Relaxed structures: TiNbO4

Films of TiNbO4 with (100) faces were cut to different thicknesses. Each has the bulk's composition, and bare surfaces. The in-plane lattice was held at the bulk's, and all atoms relaxed.

The (100) surface of TiNbO4 (I-4m2), 3.9 Å film, relaxed in PBE (VASP):
12
Lattice="9.7904 0 0 0 3.9254 0 0 0 14.9647" pbc="T T F"
O 0.6 0 6.306
O 6.735 1.963 6.447
O 4.528 0 6.549
O 2.824 1.963 6.496
Ti 2.506 0 6.838
Nb 4.835 1.963 6.957
Nb 9.73 0 8.008
Ti 7.401 1.963 8.127
O 9.423 1.963 8.415
O 1.84 0 8.518
O 7.719 0 8.468
O 5.496 1.963 8.659

The (100) surface of TiNbO4 (I-4m2), 5.9 Å film, spin-polarized, relaxed in PBE (VASP):
18
Lattice="9.7904 0 0 0 3.9254 0 0 0 16.9294" pbc="T T F"
O 4.56 0 6.111
O 2.715 1.963 6.072
O 0.659 0 6.599
Ti 2.512 0 6.565
Nb 4.728 1.963 6.615
O 6.659 1.963 6.916
Nb 0.188 0 8.465
O 2.381 0 8.465
O 8.01 0 8.465
O 4.43 1.963 8.465
Ti 7.592 1.963 8.465
O 9.609 1.963 8.465
O 6.659 1.963 10.014
O 0.659 0 10.33
Nb 4.728 1.963 10.314
Ti 2.512 0 10.365
O 4.56 0 10.818
O 2.715 1.963 10.857

The (100) surface of TiNbO4 (I-4m2), 7.9 Å film, relaxed in PBE (VASP):
24
Lattice="9.7904 0 0 0 3.9254 0 0 0 18.8941" pbc="T T F"
O 2.826 1.963 6.321
O 4.551 0 6.376
O 0.625 0 6.45
O 6.74 1.963 6.567
Ti 2.543 0 6.77
Nb 4.812 1.963 6.824
Nb 9.712 0 8.154
Ti 7.419 1.963 8.279
O 7.701 0 8.42
O 9.421 1.963 8.405
O 2.099 0 8.521
O 5.188 1.963 8.619
O 0.293 0 10.275
O 6.994 1.963 10.373
O 4.526 0 10.489
O 2.806 1.963 10.474
Ti 2.524 0 10.615
Nb 4.817 1.963 10.74
Nb 9.707 0 12.07
Ti 7.439 1.963 12.124
O 1.845 0 12.327
O 5.521 1.963 12.444
O 9.446 1.963 12.518
O 7.721 0 12.573
